Relaxed structures: AgIn2Sn2

A uniaxial stress strained AgIn2Sn2 along [110]. Positive strain is tensile. Indices refer to the conventional cell of the ordered crystal (I4/mmm). The atoms and the rest of the lattice relaxed, so that the only stress is the imposed one.

AgIn2Sn2 (I4/mmm), -1% uniaxial strain along [110], relaxed in PBEsol (VASP):
{"group": "Fmmm", "cell": {"a": 4.542, "b": 4.602, "c": 22.91}, "sites": [["Ag", "4b", 0, 0, 0.5], ["In", "8i", 0, 0, 0.3037], ["Sn", "8i", 0, 0, 0.0868]]}

AgIn2Sn2 (I4/mmm), +1% uniaxial strain along [110], relaxed in PBEsol (VASP):
{"group": "Fmmm", "cell": {"a": 4.571, "b": 4.634, "c": 22.698}, "sites": [["Ag", "4b", 0, 0, 0.5], ["In", "8i", 0, 0, 0.3038], ["Sn", "8i", 0, 0, 0.0869]]}

AgIn2Sn2 (I4/mmm), +2% uniaxial strain along [110], relaxed in PBEsol (VASP):
{"group": "Fmmm", "cell": {"a": 4.551, "b": 4.679, "c": 22.628}, "sites": [["Ag", "4b", 0, 0, 0.5], ["In", "8i", 0, 0, 0.3038], ["Sn", "8i", 0, 0, 0.0868]]}

AgIn2Sn2 (I4/mmm), +2% uniaxial strain along [110], other dimensions held, relaxed in PBEsol (VASP):
{"group": "Fmmm", "cell": {"a": 4.588, "b": 4.679, "c": 22.786}, "sites": [["Ag", "4b", 0, 0, 0.5], ["In", "8i", 0, 0, 0.304], ["Sn", "8i", 0, 0, 0.0864]]}
